Relaxed structures: KNaNiF4

Biaxial strain was applied to KNaNiF4 in the (110) plane. Positive strain is tensile. The atoms and the rest of the lattice relaxed, so that the only stress is the imposed one.

KNaNiF4 (Fmm2), -2% biaxial strain in the (110) plane, spin-polarized, relaxed in r2SCAN (VASP):
{"group": "Fmm2", "cell": {"a": 5.461, "b": 5.675, "c": 12.155}, "sites": [["F", "4a", 0, 0, 0.1673], ["F", "4a", 0, 0, 0.8419], ["F", "8b", 0.25, 0.25, 0.4937], ["K", "4a", 0, 0, 0.6447], ["Na", "4a", 0, 0, 0.3572], ["Ni", "4a", 0, 0, 0.0015]]}

KNaNiF4 (Fmm2), -2% biaxial strain in the (110) plane, spin-polarized, relaxed in PBE (VASP):
{"group": "Fmm2", "cell": {"a": 5.562, "b": 5.78, "c": 12.345}, "sites": [["F", "4a", 0, 0, 0.1662], ["F", "4a", 0, 0, 0.8424], ["F", "8b", 0.25, 0.25, 0.4937], ["K", "4a", 0, 0, 0.6454], ["Na", "4a", 0, 0, 0.3579], ["Ni", "4a", 0, 0, 0.0009]]}

KNaNiF4 (Fmm2), -1% biaxial strain in the (110) plane, spin-polarized, relaxed in r2SCAN (VASP):
{"group": "Fmm2", "cell": {"a": 5.517, "b": 5.624, "c": 12.279}, "sites": [["F", "4a", 0, 0, 0.1662], ["F", "4a", 0, 0, 0.8425], ["F", "8b", 0.25, 0.25, 0.4939], ["K", "4a", 0, 0, 0.6453], ["Na", "4a", 0, 0, 0.3571], ["Ni", "4a", 0, 0, 0.0013]]}

KNaNiF4 (Fmm2), -1% biaxial strain in the (110) plane, spin-polarized, relaxed in PBE (VASP):
{"group": "Fmm2", "cell": {"a": 5.619, "b": 5.726, "c": 12.471}, "sites": [["F", "4a", 0, 0, 0.165], ["F", "4a", 0, 0, 0.8429], ["F", "8b", 0.25, 0.25, 0.4938], ["K", "4a", 0, 0, 0.646], ["Na", "4a", 0, 0, 0.3581], ["Ni", "4a", 0, 0, 0.0005]]}

KNaNiF4 (Fmm2), +1% biaxial strain in the (110) plane, spin-polarized, relaxed in r2SCAN (VASP):
{"group": "Fmm2", "cell": {"a": 5.529, "b": 5.628, "c": 12.527}, "sites": [["F", "4a", 0, 0, 0.1566], ["F", "4a", 0, 0, 0.8369], ["F", "8b", 0.25, 0.25, 0.0061], ["K", "4a", 0, 0, 0.3535], ["Na", "4a", 0, 0, 0.641], ["Ni", "4a", 0, 0, 0.9998]]}

KNaNiF4 (Fmm2), +1% biaxial strain in the (110) plane, spin-polarized, relaxed in PBE (VASP):
{"group": "Fmm2", "cell": {"a": 5.627, "b": 5.733, "c": 12.723}, "sites": [["F", "4a", 0, 0, 0.1561], ["F", "4a", 0, 0, 0.838], ["F", "8b", 0.25, 0.25, 0.0063], ["K", "4a", 0, 0, 0.3528], ["Na", "4a", 0, 0, 0.6403], ["Ni", "4a", 0, 0, 0.0002]]}

KNaNiF4 (Fmm2), +2% biaxial strain in the (110) plane, spin-polarized, relaxed in r2SCAN (VASP):
{"group": "Fmm2", "cell": {"a": 5.486, "b": 5.684, "c": 12.651}, "sites": [["F", "4a", 0, 0, 0.156], ["F", "4a", 0, 0, 0.8384], ["F", "8b", 0.25, 0.25, 0.0061], ["K", "4a", 0, 0, 0.353], ["Na", "4a", 0, 0, 0.6404], ["Ni", "4a", 0, 0, 0.0001]]}

KNaNiF4 (Fmm2), +2% biaxial strain in the (110) plane, spin-polarized, relaxed in PBE (VASP):
{"group": "Fmm2", "cell": {"a": 5.582, "b": 5.79, "c": 12.849}, "sites": [["F", "4a", 0, 0, 0.1556], ["F", "4a", 0, 0, 0.84], ["F", "8b", 0.25, 0.25, 0.0066], ["K", "4a", 0, 0, 0.3523], ["Na", "4a", 0, 0, 0.6384], ["Ni", "4a", 0, 0, 0.0006]]}

KNaNiF4 (Fmm2), +2% biaxial strain in the (110) plane, other dimensions held, spin-polarized, relaxed in r2SCAN (VASP):
{"group": "Fmm2", "cell": {"a": 5.577, "b": 5.684, "c": 12.651}, "sites": [["F", "4a", 0, 0, 0.1557], ["F", "4a", 0, 0, 0.8391], ["F", "8b", 0.25, 0.25, 0.0061], ["K", "4a", 0, 0, 0.3534], ["Na", "4a", 0, 0, 0.6394], ["Ni", "4a", 0, 0, 0.0002]]}

KNaNiF4 (Fmm2), +2% biaxial strain in the (110) plane, other dimensions held, spin-polarized, relaxed in PBE (VASP):
{"group": "Fmm2", "cell": {"a": 5.675, "b": 5.79, "c": 12.849}, "sites": [["F", "4a", 0, 0, 0.1554], ["F", "4a", 0, 0, 0.8409], ["F", "8b", 0.25, 0.25, 0.0067], ["K", "4a", 0, 0, 0.3526], ["Na", "4a", 0, 0, 0.6369], ["Ni", "4a", 0, 0, 0.0008]]}
